Relaxed structures: Sn2GeSeTe2

One point defect at a time was put into Sn2GeSeTe2: Sn-on-Se antisite; Sn vacancy (next to 6 Te); O interstitial. The perfect cell has 24 atoms. Its lattice was held, and the atoms relaxed.

Sn2GeSeTe2 (P3m1), relaxed in optB88-vdW (CP2K):
{"group": "P3m1", "cell": {"a": 4.375, "c": 11.35}, "sites": [["Ge", "1a", 0, 0, 0.4981], ["Se", "1c", "2/3", "1/3", 0.6701], ["Sn", "1b", "1/3", "2/3", 0.7973], ["Sn", "1c", "2/3", "1/3", 0.1581], ["Te", "1a", 0, 0, 0.0069], ["Te", "1b", "1/3", "2/3", 0.3694]]}

A neutral Sn-on-Se antisite in Sn2GeSeTe2 (P3m1), 24-atom cell, relaxed in r2SCAN (VASP):
{"group": "P3m1", "cell": {"a": 8.594, "c": 11.164}, "sites": [["Ge", "1c", "2/3", "1/3", 0.4987], ["Ge", "3d", 0.1581, 0.3161, 0.4949], ["Se", "3d", 0.5042, 0.0083, 0.6773], ["Sn", "1a", 0, 0, 0.1541], ["Sn", "1a", 0, 0, 0.6574], ["Sn", "1b", "1/3", "2/3", 0.7998], ["Sn", "3d", 0.0042, 0.5021, 0.1628], ["Sn", "3d", 0.3362, 0.1681, 0.7997], ["Te", "1b", "1/3", "2/3", 0.3597], ["Te", "1c", "2/3", "1/3", 0.0097], ["Te", "3d", 0.1683, 0.3366, 0.0081], ["Te", "3d", 0.334, 0.167, 0.364]]}

A neutral Sn-on-Se antisite in Sn2GeSeTe2 (P3m1), 24-atom cell, relaxed in PBEsol (VASP):
{"group": "P3m1", "cell": {"a": 8.521, "c": 10.662}, "sites": [["Ge", "1c", "2/3", "1/3", 0.5064], ["Ge", "3d", 0.1613, 0.3225, 0.507], ["Se", "3d", 0.5022, 0.0044, 0.6626], ["Sn", "1a", 0, 0, 0.1622], ["Sn", "1a", 0, 0, 0.6566], ["Sn", "1b", "1/3", "2/3", 0.8028], ["Sn", "3d", 0.0037, 0.5019, 0.1698], ["Sn", "3d", 0.3376, 0.1688, 0.8054], ["Te", "1b", "1/3", "2/3", 0.3546], ["Te", "1c", "2/3", "1/3", 0.0031], ["Te", "3d", 0.1682, 0.3365, 0.9996], ["Te", "3d", 0.333, 0.1665, 0.3604]]}

A neutral Sn-on-Se antisite in Sn2GeSeTe2 (P3m1), 24-atom cell, relaxed in optB88-vdW (CP2K):
{"group": "P3m1", "cell": {"a": 8.75, "c": 11.35}, "sites": [["Ge", "1c", "2/3", "1/3", 0.4996], ["Ge", "3d", 0.162, 0.3241, 0.4967], ["Se", "3d", 0.5032, 0.0065, 0.6742], ["Sn", "1a", 0, 0, 0.1549], ["Sn", "1a", 0, 0, 0.6587], ["Sn", "1b", "1/3", "2/3", 0.7994], ["Sn", "3d", 0.0024, 0.5012, 0.1626], ["Sn", "3d", 0.3371, 0.1686, 0.798], ["Te", "1b", "1/3", "2/3", 0.3607], ["Te", "1c", "2/3", "1/3", 0.0092], ["Te", "3d", 0.1683, 0.3365, 0.0082], ["Te", "3d", 0.334, 0.167, 0.3662]]}

A neutral Sn vacancy (next to 6 Te) in Sn2GeSeTe2 (P3m1), 24-atom cell, relaxed in r2SCAN (VASP):
{"group": "P3m1", "cell": {"a": 8.594, "c": 11.164}, "sites": [["Ge", "1c", "2/3", "1/3", 0.5013], ["Ge", "3d", 0.1641, 0.3282, 0.4913], ["Se", "1a", 0, 0, 0.6694], ["Se", "3d", 0.502, 0.004, 0.6772], ["Sn", "1b", "1/3", "2/3", 0.8329], ["Sn", "3d", 0.009, 0.5045, 0.1497], ["Sn", "3d", 0.3355, 0.1677, 0.797], ["Te", "1b", "1/3", "2/3", 0.3647], ["Te", "1c", "2/3", "1/3", 0.0083], ["Te", "3d", 0.1631, 0.3261, 0.0062], ["Te", "3d", 0.3322, 0.1661, 0.3649]]}

A neutral Sn vacancy (next to 6 Te) in Sn2GeSeTe2 (P3m1), 24-atom cell, relaxed in PBEsol (VASP):
{"group": "P3m1", "cell": {"a": 8.521, "c": 10.662}, "sites": [["Ge", "1c", "2/3", "1/3", 0.5013], ["Ge", "3d", 0.165, 0.33, 0.5017], ["Se", "1a", 0, 0, 0.6614], ["Se", "3d", 0.0011, 0.5005, 0.6668], ["Sn", "1b", "1/3", "2/3", 0.8324], ["Sn", "3d", 0.0066, 0.5033, 0.1596], ["Sn", "3d", 0.335, 0.1675, 0.8012], ["Te", "1b", "1/3", "2/3", 0.3629], ["Te", "1c", "2/3", "1/3", 0.002], ["Te", "3d", 0.1602, 0.3205, 0.0029], ["Te", "3d", 0.3304, 0.1652, 0.3597]]}

A neutral Sn vacancy (next to 6 Te) in Sn2GeSeTe2 (P3m1), 24-atom cell, relaxed in optB88-vdW (CP2K):
{"group": "P3m1", "cell": {"a": 8.75, "c": 11.35}, "sites": [["Ge", "1c", "2/3", "1/3", 0.5001], ["Ge", "3d", 0.1644, 0.3288, 0.4934], ["Se", "1a", 0, 0, 0.6662], ["Se", "3d", 0.5007, 0.0013, 0.6739], ["Sn", "1b", "1/3", "2/3", 0.8365], ["Sn", "3d", 0.0084, 0.5042, 0.1509], ["Sn", "3d", 0.3358, 0.1679, 0.7948], ["Te", "1b", "1/3", "2/3", 0.3667], ["Te", "1c", "2/3", "1/3", 0.0085], ["Te", "3d", 0.1605, 0.3211, 0.0087], ["Te", "3d", 0.3312, 0.1656, 0.3642]]}

A neutral O interstitial in Sn2GeSeTe2 (P3m1), 24-atom cell, relaxed in r2SCAN (VASP):
{"group": "P3m1", "cell": {"a": 8.594, "c": 11.164}, "sites": [["Ge", "1a", 0, 0, 0.4062], ["Ge", "3d", 0.5091, 0.0182, 0.5186], ["O", "1a", 0, 0, 0.24], ["Se", "1b", "1/3", "2/3", 0.6754], ["Se", "3d", 0.3426, 0.1713, 0.6764], ["Sn", "1b", "1/3", "2/3", 0.1463], ["Sn", "1c", "2/3", "1/3", 0.8072], ["Sn", "3d", 0.1704, 0.3408, 0.8046], ["Sn", "3d", 0.2976, 0.1488, 0.1606], ["Te", "1a", 0, 0, 0.9759], ["Te", "1c", "2/3", "1/3", 0.3759], ["Te", "3d", 0.0004, 0.5002, 0.0047], ["Te", "3d", 0.1848, 0.3696, 0.3782]]}

A neutral O interstitial in Sn2GeSeTe2 (P3m1), 24-atom cell, relaxed in PBEsol (VASP):
{"group": "P3m1", "cell": {"a": 8.521, "c": 10.662}, "sites": [["Ge", "1a", 0, 0, 0.4343], ["Ge", "3d", 0.5097, 0.0194, 0.5224], ["O", "1a", 0, 0, 0.2498], ["Se", "1b", "1/3", "2/3", 0.6594], ["Se", "3d", 0.3429, 0.1714, 0.6621], ["Sn", "1b", "1/3", "2/3", 0.1503], ["Sn", "1c", "2/3", "1/3", 0.8054], ["Sn", "3d", 0.1725, 0.345, 0.8115], ["Sn", "3d", 0.2952, 0.1476, 0.1811], ["Te", "1a", 0, 0, 0.9709], ["Te", "1c", "2/3", "1/3", 0.3623], ["Te", "3d", 0.1865, 0.3729, 0.3674], ["Te", "3d", 0.502, 0.0039, 0.997]]}

A neutral O interstitial in Sn2GeSeTe2 (P3m1), 24-atom cell, relaxed in optB88-vdW (CP2K):
{"group": "P3m1", "cell": {"a": 8.75, "c": 11.35}, "sites": [["Ge", "1a", 0, 0, 0.4035], ["Ge", "3d", 0.5108, 0.0216, 0.5213], ["O", "1a", 0, 0, 0.2395], ["Se", "1b", "1/3", "2/3", 0.673], ["Se", "3d", 0.3408, 0.1704, 0.6737], ["Sn", "1b", "1/3", "2/3", 0.1472], ["Sn", "1c", "2/3", "1/3", 0.8054], ["Sn", "3d", 0.1701, 0.3402, 0.8026], ["Sn", "3d", 0.3023, 0.1511, 0.1592], ["Te", "1a", 0, 0, 0.9767], ["Te", "1c", "2/3", "1/3", 0.3732], ["Te", "3d", 0.0005, 0.5002, 0.0054], ["Te", "3d", 0.1839, 0.3677, 0.3838]]}
